Computed properties of Sr2MgAg (P4mm)

The starting structure is a calculated one from the Alexandria database (agm003167885).

r2SCAN: meta-GGA DFT (our DFT code), gave the structure
HSE06: hybrid DFT (our DFT code), relaxed for itself

Computing times, on virtual CPUs of a shared AMD EPYC server
Method | k-points | One run
r2SCAN (our DFT code) | 10×10×4 | 46 s on 1 CPU
OFR2 (VASP) | 10×10×4 | not given
r2SCAN+SOC (our DFT code) | 10×10×4 | 92 s on 2 CPUs
HSE06 (our DFT code) | 8×8×3 | 84 s on 2 CPUs
One run is the wall time to compute the 4-atom cell from scratch, at fixed geometry with those k-points, plus any analysis of its bands, orbitals and charges, which differs between methods.

The plasma energy is the unscreened one, from the bands' slopes on the Fermi surface, which was sampled on a fine grid of its own, and not on the k-mesh. It is not the plasmon's energy, which is shifted by transitions between bands. Among metals that have been measured, Drude fits to optical data mostly come within 10% of such values for simple and noble metals. They are up to about 40% lower for transition metals and their compounds, and lower still for strongly correlated ones. The mean over directions is a root mean square. The product ρλ of resistivity and mean free path follows from the Fermi surface alone, which was sampled on a fine grid of its own, and not on the k-mesh. It assumes one mean free path λ for all electrons, and gives neither ρ nor λ by itself. The smaller it is, the less resistivity a thin film's or wire's surfaces add. As a guide to real films it is rough: among metals that have been measured, fits to resistivity against thickness match it for some, and are larger for most, at times tenfold. The mean over directions is a harmonic one. HSE06 tends to make a metal's bands too wide and its moments too large, so a GGA is often nearer to measurement.

data_Sr2MgAg
_symmetry_space_group_name_H-M 'P4mm'
_symmetry_Int_Tables_number 99
_cell_length_a 3.821
_cell_length_b 3.821
_cell_length_c 9.224
_cell_angle_alpha 90
_cell_angle_beta 90
_cell_angle_gamma 90
loop_
_atom_site_label
_atom_site_fract_x
_atom_site_fract_y
_atom_site_fract_z
Mg1 0 0 0.6347
Sr1 0 0 0.9954
Sr2 0.5 0.5 0.3743
Ag1 0.5 0.5 0.7607

Method | Formation energy (eV/atom) | Volume per atom (Å³) | Drude plasma energy (mean over directions), in eV | Resistivity times mean free path, ρλ (mean over directions), in 10⁻¹⁶ Ω m²
r2SCAN | −0.088 | 33.67 | 3.85 | 21.7
HSE06 | −0.093 | 34.33 | n/a | n/a

It has no band gap in r2SCAN. It has none in HSE06 either.

At 0 K, PBEsol in the program VASP finds no imaginary vibration at the zone centre, though the machine-learned potential PET-OMAD-S finds a vibration that is very soft or unstable.